Crystal record: Cd4La3YPd8 (R-3m)

Cd4La3YPd8 was built from MgLaPd2 (R-3m) by replacing Mg by Cd, then replacing 25% of the La by Gd in an ordered pattern, then replacing Gd by Y.

PBEsol: plane-wave DFT (VASP), gave the structure
PET-OMat-S: machine-learned potential, relaxed for itself
r2SCAN: meta-GGA DFT (VASP), relaxed for itself
MS-B86bl: meta-GGA DFT (VASP), relaxed for itself

Computing times, on virtual CPUs of a shared AMD EPYC server
Method | k-points | One run
PBEsol (VASP) | 5×5×5 | 77 s on 16 CPUs
r2SCAN (VASP) | 5×5×5 | 2.8 min on 16 CPUs
MS-B86bl (VASP) | 5×5×5 | 2.6 min on 16 CPUs
PET-OMat-S | n/a | under 1 s on 1 CPU
One run is the wall time to compute the 16-atom cell from scratch, at fixed geometry with those k-points, plus any analysis of its bands, orbitals and charges, which differs between methods.

MS-B86bl is a meta-GGA “made simple”, meant for molecules on metals. The density of states is a broadened average over interpolated bands, and can be 20% or more from the value at the Fermi level itself.

Property | PBEsol | PET-OMat-S | r2SCAN | MS-B86bl
Formation energy (eV/atom) | −0.642 | −0.686 | −0.713 | −0.668
Volume per atom (Å³) | 20.78 | 21.87 | 21.57 | 21.59
Bulk modulus (GPa) | n/a | 69 | n/a | n/a
Density of states within 0.4 eV of E_F (states/eV per atom) | 0.49 | n/a | 0.45 | 0.47

It has no band gap in PBEsol.

At 0 K, PET-OMat-S finds a vibration that is very soft or unstable.

The crystal is trigonal (R-3m). Its primitive cell in POSCAR format:
Cd4La3YPd8
1.0
-4.6147 -2.6643 4.5077
0 -5.3286 -4.5077
4.6147 -2.6643 4.5077
Cd Pd Y La
4 8 1 3
Direct
0.5 0.5 0.5
0.5 0 0
0 0.5 0
0 0 0.5
0.2091 0.7909 0.2091
0.2175 0.2798 0.7202
0.7202 0.7825 0.7202
0.7202 0.2798 0.2175
0.7909 0.2091 0.7909
0.7825 0.7202 0.2798
0.2798 0.2175 0.2798
0.2798 0.7202 0.7825
0 0 0
0 0.5 0.5
0.5 0 0.5
0.5 0.5 0